Mo6CuPt (Pm-3)

This crystal was modelled from Mo6IrPt (Pm-3; itself made from Mo6RuIr by substitution) by replacing Ir by Cu.

The geometry is from PBEsol (VASP, 500 eV cutoff) under symmetry constraints. Values from the machine-learned potential MACE-MPA-0 follow a separate relaxation.

Computing times, on virtual CPUs of a shared server
Method | k-points | One run
PBEsol (VASP) | 8×8×8 | 2.7 min on 1 CPU
TPSS (VASP) | 8×8×8 | 2.3 min on 4 CPUs
MACE-MPA-0 | n/a | under 1 s on 1 CPU
One run is the wall time to compute the 8-atom cell from scratch, at fixed geometry with those k-points, plus any analysis of its bands, orbitals and charges, which differs between methods.

The density of states is a broadened average over interpolated bands, and can be 20% or more from the value at the Fermi level itself.

The crystal is cubic (Pm-3). Its primitive cell in fractional coordinates:
a, b, c = 4.914, 4.914, 4.914 Å; α, β, γ = 90°, 90°, 90°
Mo 0 0.5 0.746
Mo 0.5 0.254 0
Mo 0.746 0 0.5
Mo 0 0.5 0.254
Mo 0.5 0.746 0
Mo 0.254 0 0.5
Cu 0.5 0.5 0.5
Pt 0 0 0

At 0 K, MACE-MPA-0 finds no imaginary vibration in a supercell of 64 atoms.

Property | Method and value
Formation energy (eV/atom) | PBEsol gives −0.003, MACE-MPA-0 gives 0.007
Volume per atom (Å³) | PBEsol gives 14.83, MACE-MPA-0 gives 15.45
Bulk modulus (GPa) | MACE-MPA-0 gives 297
Density of states at E_F (states/eV per atom) | PBEsol gives 0.84

It has no band gap in PBEsol, and the states at the Fermi level are mainly Mo d.